Relaxed structures: RbO2F2

Films of RbO2F2 were cut with (010) or (100) faces. Each has the bulk's composition, and bare surfaces. Indices refer to the conventional cell of the ordered crystal (C2/m). The in-plane lattice was held at the bulk's, and all atoms relaxed.

The (010) surface of RbO2F2 (C2/m), 8.8 Å film, relaxed in PBEsol:
20
Lattice="6.94 0.0011 0 -0.0007 6.6866 0 0 0 19.6014" pbc="T T F"
Rb 0 3.343 6.864
F 1.693 1.287 7.205
F 5.246 5.4 7.205
O 3.407 0.584 7.948
O 3.533 6.104 7.948
Rb 0 0 8.803
F 5.433 2.231 8.815
F 1.506 4.457 8.815
O 3.578 2.771 9.43
O 3.362 3.917 9.43
O 3.362 0.573 10.171
O 3.577 6.114 10.171
F 1.507 1.113 10.786
Rb 0 3.343 10.798
F 5.433 5.574 10.786
O 3.533 2.76 11.653
O 3.406 3.927 11.653
F 5.247 2.057 12.396
F 1.693 4.631 12.396
Rb 0 0 12.737
